Tetragonal SnMn4Se2Te3 from first principles

SnMn4Se2Te3 was derived from PbCd4Se2Te3 (I-4m2; itself made from CdTe by substitution) by replacing Cd by Mn, then replacing Pb by Sn.

The geometry is from r2SCAN (VASP, 500 eV cutoff) under symmetry constraints. Single-point runs followed with the hybrid HSE06 (VASP). Values from PBEsol (VASP) follow a separate relaxation.

Computing times, on virtual CPUs of a shared Intel Xeon server
Method | k-points | One run
r2SCAN (VASP) | 8×8×8 | not given
PBEsol (VASP) | 8×8×8 | not given
mBEEF (VASP) | 8×8×8 | not given
HSE06 (VASP) | 4×4×4 | not given
PBEsol+DMFT (w2dynamics) | 8×8×8 | 13 min on 16 CPUs
One run is the wall time to compute the 10-atom cell from scratch, at fixed geometry with those k-points, plus any analysis of its bands, orbitals and charges, which differs between methods. DMFT's k-points and times are for primitive cells, which can have fewer atoms, and one run covers its bands and all the iterations of its loop.

A machine-learned potential finds that this structure, once disturbed, distorts and gains at least 28 meV per atom. Spin-orbit coupling is left out of the properties listed below, though the crystal holds Te. The formation energy's elemental references include antiferromagnetic fcc Mn. The spins were started parallel, and another order may lie lower.

data_SnMn4Se2Te3
_symmetry_space_group_name_H-M 'I-4m2'
_symmetry_Int_Tables_number 119
_cell_length_a 4.42
_cell_length_b 4.42
_cell_length_c 32.347
_cell_angle_alpha 90
_cell_angle_beta 90
_cell_angle_gamma 90
loop_
_atom_site_label
_atom_site_fract_x
_atom_site_fract_y
_atom_site_fract_z
Se1 0.5 0 0.1577
Mn1 0 0 0.3005
Mn2 0 0 0.1163
Te1 0 0.5 0.0662
Te2 0 0.5 0.25
Sn1 0 0 0.5

Band gap (eV): r2SCAN gives 0.31, HSE06 gives 0.96, PBEsol gives 0.00
Formation energy (eV/atom): r2SCAN gives −0.545, PBEsol gives 0.004
Spin moment per atom (μB): r2SCAN gives 2.00, HSE06 gives 2.00, PBEsol gives 1.91
Volume per atom (Å³): r2SCAN gives 31.60, PBEsol gives 29.35

In r2SCAN the valence edge is mainly Te p, Mn d and Se p; the conduction edge is mainly Mn d. Dynamical mean-field theory (PBEsol+DMFT in w2dynamics; U = 6 eV and J = 0.76 eV on Mn d; a static U of 3 eV on Se p and 2 eV on Te p) describes the paramagnet at 600 K. Such results depend on U and J, and a gap is typically 0.6 eV off. The paramagnet is an insulator, whose states are 11% Mn d just below the gap and 3% just above. It has a gap of about 1.2 eV and unscreened d moments of up to 4.8 μB.

At 0 K, the machine-learned potential MACE-MPA-0 finds a vibration that is very soft or unstable.